Relaxed structures: HfZr3Nb

Films of HfZr3Nb with (010) faces were cut to different thicknesses. Each has the bulk's composition, and bare surfaces. Indices refer to the conventional cell of the ordered crystal (P-1). The in-plane lattice was held at the bulk's, and all atoms relaxed.

HfZr3Nb (P-1), relaxed in PBEsol:
{"group": "P-1", "cell": {"a": 3.07, "b": 7.516, "c": 9.822, "alpha": 108.39, "beta": 91.44, "gamma": 100.57}, "sites": [["Hf", "2i", 0.1028, 0.1127, 0.1579], ["Nb", "2i", 0.1939, 0.0861, 0.637], ["Zr", "2i", 0.1766, 0.4883, 0.7507], ["Zr", "2i", 0.3795, 0.7089, 0.5426], ["Zr", "2i", 0.3818, 0.7185, 0.0637]]}

The (010) surface of HfZr3Nb (P-1), 7.0 Å film, relaxed in r2SCAN:
10
Lattice="9.9134 0.071 0 -0.0556 3.119 0 0 0 19.8227" pbc="T T F"
Zr 8.616 1.113 6.714
Zr 1.057 2.799 7.865
Zr 6.107 3.13 7.929
Nb 8.5 2.012 9.274
Hf 3.715 1.812 9.365
Nb 6.22 1.019 10.548
Hf 1.092 1.148 10.457
Zr 8.557 3.02 11.893
Zr 3.749 0.161 11.958
Zr 6.105 1.918 13.109

The (010) surface of HfZr3Nb (P-1), 7.0 Å film, relaxed in PBEsol:
10
Lattice="9.8223 -0.0002 0 -0.0772 3.0691 0 0 0 19.8227" pbc="T T F"
Zr 8.524 1.032 6.745
Zr 1.02 2.78 7.903
Zr 6.043 3.007 7.93
Hf 3.672 1.738 9.345
Nb 8.41 1.93 9.29
Nb 6.154 0.948 10.533
Hf 1.07 1.14 10.478
Zr 3.722 0.098 11.919
Zr 8.444 2.94 11.893
Zr 6.04 1.846 13.078

The (010) surface of HfZr3Nb (P-1), 14.0 Å film, relaxed in r2SCAN:
20
Lattice="9.9134 0.071 0 -0.0556 3.119 0 0 0 26.8086" pbc="T T F"
Zr 8.603 1.232 6.661
Zr 1.001 2.976 7.86
Zr 6.126 3.121 7.851
Hf 3.675 1.616 9.146
Nb 8.454 2.145 9.261
Nb 6.143 1.152 10.523
Hf 1.069 1.352 10.589
Zr 3.646 3.036 11.854
Zr 8.45 3.057 11.935
Zr 6.071 1.502 13.341
Zr 1.139 2.938 13.468
Zr 8.674 1.454 14.874
Zr 3.565 1.404 14.954
Hf 6.141 3.088 16.219
Nb 1.123 0.169 16.285
Nb 8.67 2.366 17.548
Hf 3.536 2.824 17.662
Zr 6.209 1.464 18.948
Zr 1.084 1.319 18.958
Zr 8.576 0.16 20.147

The (010) surface of HfZr3Nb (P-1), 14.0 Å film, relaxed in PBEsol:
20
Lattice="9.8223 -0.0002 0 -0.0772 3.0691 0 0 0 26.8086" pbc="T T F"
Zr 8.618 1.183 6.752
Zr 1.069 2.93 7.943
Zr 6.149 3.057 7.93
Hf 3.716 1.728 9.274
Nb 8.462 2.074 9.318
Nb 6.17 1.07 10.53
Hf 1.108 1.297 10.626
Zr 3.711 0.082 11.907
Zr 8.364 3.043 11.959
Zr 5.979 1.678 13.336
Zr 1.134 2.639 13.472
Zr 8.572 1.274 14.849
Zr 3.479 1.166 14.901
Hf 6.005 3.021 16.182
Nb 1.02 0.179 16.279
Nb 8.474 2.243 17.49
Hf 3.397 2.589 17.534
Zr 0.964 1.261 18.878
Zr 6.044 1.387 18.865
Zr 8.394 0.065 20.057

The (010) surface of HfZr3Nb (P-1), 21.0 Å film, relaxed in r2SCAN:
30
Lattice="9.9134 0.071 0 -0.0556 3.119 0 0 0 33.7945" pbc="T T F"
Zr 8.556 1.177 6.582
Zr 0.942 2.923 7.792
Zr 6.073 3.06 7.781
Hf 3.61 1.578 9.103
Nb 8.397 2.092 9.184
Nb 6.075 1.109 10.436
Hf 1.004 1.3 10.523
Zr 3.557 3.014 11.817
Zr 8.379 2.998 11.85
Zr 5.973 1.481 13.269
Zr 1.025 2.88 13.402
Zr 8.598 1.391 14.821
Zr 3.434 1.42 14.924
Hf 6.046 3.05 16.051
Nb 1.009 0.244 16.285
Nb 8.661 2.556 17.509
Hf 3.568 2.87 17.743
Zr 6.236 1.381 18.871
Zr 1.072 1.41 18.974
Zr 8.589 3.04 20.393
Zr 3.696 1.32 20.526
Zr 1.235 2.922 21.944
Zr 6.057 2.906 21.978
Hf 8.665 1.501 23.272
Nb 3.594 1.692 23.359
Nb 1.273 0.708 24.611
Hf 6.06 1.223 24.691
Zr 3.541 2.86 26.013
Zr 8.672 2.997 26.003
Zr 1.113 1.624 27.212

The (010) surface of HfZr3Nb (P-1), 21.0 Å film, relaxed in PBEsol:
30
Lattice="9.8223 -0.0002 0 -0.0772 3.0691 0 0 0 33.7945" pbc="T T F"
Zr 8.572 1.151 6.744
Zr 1.027 2.916 7.941
Zr 6.105 3.023 7.925
Hf 3.674 1.715 9.284
Nb 8.429 2.054 9.308
Nb 6.119 1.045 10.523
Hf 1.067 1.288 10.627
Zr 3.656 0.063 11.926
Zr 8.328 3.01 11.94
Zr 5.925 1.633 13.321
Zr 1.068 2.704 13.486
Zr 8.552 1.285 14.85
Zr 3.44 1.308 14.952
Hf 6.012 3.016 16.095
Nb 1.021 0.273 16.3
Nb 8.541 2.414 17.494
Hf 3.472 2.741 17.699
Zr 6.121 1.379 18.842
Zr 1.009 1.403 18.944
Zr 8.417 3.053 20.308
Zr 3.637 1.054 20.473
Zr 5.905 2.624 21.868
Zr 1.156 2.746 21.854
Hf 8.494 1.399 23.168
Nb 3.443 1.642 23.272
Nb 1.133 0.633 24.487
Hf 5.887 0.973 24.511
Zr 3.379 2.733 25.87
Zr 8.457 2.84 25.854
Zr 0.989 1.537 27.051
